Relaxed structures: BaTbAgTe3

One point defect at a time was put into BaTbAgTe3: Ag vacancy; Te vacancy (3-fold site). The perfect cell has 36 atoms. Its lattice was held, and the atoms relaxed.

BaTbAgTe3 (Cmcm), spin-polarized, not the ground state, relaxed in PBEsol:
{"group": "Cmcm", "cell": {"a": 4.467, "b": 14.788, "c": 11.301}, "sites": [["Ag", "4c", 0, 0.4691, 0.25], ["Ba", "4c", 0, 0.2444, 0.75], ["Tb", "4a", 0, 0, 0], ["Te", "4c", 0, 0.0804, 0.25], ["Te", "8f", 0, 0.3594, 0.0518]]}

A neutral Ag vacancy in BaTbAgTe3 (Cmcm), 36-atom cell, spin-polarized, not the ground state, relaxed in PBEsol:
{"group": "Amm2", "cell": {"a": 11.301, "b": 13.4, "c": 14.788}, "sites": [["Ag", "2b", 0.5, 0, 0.8638], ["Ag", "4d", 0, 0.1698, 0.304], ["Ag", "4e", 0.5, 0.1649, 0.3658], ["Ba", "2a", 0, 0, 0.0876], ["Ba", "2b", 0.5, 0, 0.5834], ["Ba", "4d", 0, 0.1673, 0.587], ["Ba", "4e", 0.5, 0.1671, 0.0773], ["Tb", "4c", 0.2503, 0, 0.334], ["Tb", "8f", 0.2482, 0.1654, 0.8322], ["Te", "2a", 0, 0, 0.4118], ["Te", "2b", 0.5, 0, 0.2532], ["Te", "4c", 0.1958, 0, 0.6956], ["Te", "4c", 0.302, 0, 0.9736], ["Te", "4d", 0, 0.1599, 0.9084], ["Te", "4e", 0.5, 0.1684, 0.7549], ["Te", "8f", 0.1984, 0.1656, 0.1933], ["Te", "8f", 0.301, 0.1668, 0.4738]]}
